Crystal record: CsRb2InBr3Cl (Pm)

CsRb2InBr3Cl was built from CsRb2InBr4 (P2/m) by replacing 25% of the Br by Cl in an ordered pattern.

The geometry is from r2SCAN (our DFT code, 500 eV cutoff) under symmetry constraints. Values from the hybrid HSE06 (VASP) and PBEsol (our DFT code) follow a separate relaxation.

Computing times, on virtual CPUs of a shared AMD EPYC server
Method | k-points | One run
r2SCAN (our DFT code) | 3×5×3 | 80 s on 1 CPU
PBEsol (our DFT code) | 3×5×3 | 50 s on 1 CPU
r2SCAN+rVV10 (our DFT code) | 3×5×3 | 58 s on 1 CPU
SCAN+rVV10 (VASP) | 3×5×3 | not given
HSE06 (VASP) | 2×3×2 | not given
One run is the wall time to compute the 8-atom cell from scratch, at fixed geometry with those k-points, plus any analysis of its bands, orbitals and charges, which differs between methods. Semilocal runs correct the energies, forces and stresses of HSE06 (VASP) for a coarse k-mesh, and a single run's time leaves them out.

The formation energy's elemental references include the Br2 molecule. The HSE06 k-mesh is coarse, which can put its gap about 0.05 eV off.

The crystal is monoclinic (Pm). Its primitive cell in POSCAR format:
CsRb2InBr3Cl
1.0
0 -2.7521 7.9166
4.894 0 0
0 8.4396 0.0537
Cl Br Rb In Cs
1 3 2 1 1
Direct
0.2413 0 0.7294
0.7261 0 0.235
0.273 0.5 0.2648
0.7395 0.5 0.7534
0.0048 0.5 0.5048
0.4989 0 0.5141
0.4993 0.5 0.9991
0.0171 0 0.9995

At 0 K, r2SCAN finds a vibration that is very soft or unstable. Its r2SCAN energy of mixing from CsRb2InBr4 and CsRb2InCl4 in the P2/m structure is +5 meV/atom.

Band gap (eV): r2SCAN gives 3.61, HSE06 gives 4.15, PBEsol gives 3.12
Formation energy (eV/atom): r2SCAN gives −1.787, HSE06 gives −1.656, PBEsol gives −1.588
Volume per atom (Å³): r2SCAN gives 40.96, HSE06 gives 42.00, PBEsol gives 39.17
Harmonic-mean electron mass (m_e): r2SCAN gives 0.704, HSE06 gives 0.678, PBEsol gives 0.643
Long-wavelength refractive index: r2SCAN gives 1.69, PBEsol gives 1.76

In r2SCAN the gap is indirect; the valence edge is mainly Br p and In s; the conduction edge is mainly In p. Local-orbital LDA in the program SIESTA disagrees on the volume per atom, giving 35.87 Å³.